Ti2MoW3Al10 (P4mm)

This crystal was built from Ti2NbW3Al10 (P4mm; itself made from Ti3Al5 by substitution) by replacing Nb by Mo.

Method
Structure relaxed by LDA in the program VASP. Also run on that structure: rSCAN (VASP). Relaxed separately: the machine-learned potential PET-MAD-S 1.6.

Computing times, on virtual CPUs of a shared server
Method | k-points | One run
LDA (VASP) | 8×8×2 | 4.7 min on 2 CPUs
rSCAN (VASP) | 8×8×2 | 10 min on 2 CPUs
PET-MAD-S 1.6 | n/a | under 1 s on 1 CPU
One run is the wall time to compute the 16-atom cell from scratch, at fixed geometry with those k-points, plus any analysis of its bands, orbitals and charges, which differs between methods.

The density of states is a broadened average over interpolated bands, and can be 20% or more from the value at the Fermi level itself.

Structure
The crystal is tetragonal (P4mm). Its primitive cell in POSCAR format:
Ti2MoW3Al10
1.0
0 -2.682 2.682
0 2.682 2.682
-16.415 0 0
Al Ti Mo W
10 2 1 3
Direct
0 0.5 0.125
0 0.5 0.3744
0.5 0 0.125
0.5 0 0.3744
0 0 0.0028
0 0.5 0.6267
0 0.5 0.8738
0.5 0 0.6267
0.5 0 0.8738
0 0 0.4971
0 0 0.2497
0.5 0.5 0.7498
0.5 0.5 0.5065
0.5 0.5 0.9942
0.5 0.5 0.2499
0 0 0.7505

Properties
Property | LDA | PET-MAD-S 1.6 | rSCAN
Formation energy (eV/atom) | −0.201 | −0.206 | n/a
Volume per atom (Å³) | 14.76 | 15.23 | n/a
Density of states within 0.4 eV of E_F (states/eV per atom) | 0.56 | n/a | 0.50

It has no band gap in LDA, and the states at the Fermi level are mainly W d, Mo d and Ti d.

Stability
At 0 K, PET-MAD-S 1.6 finds it unstable against strain.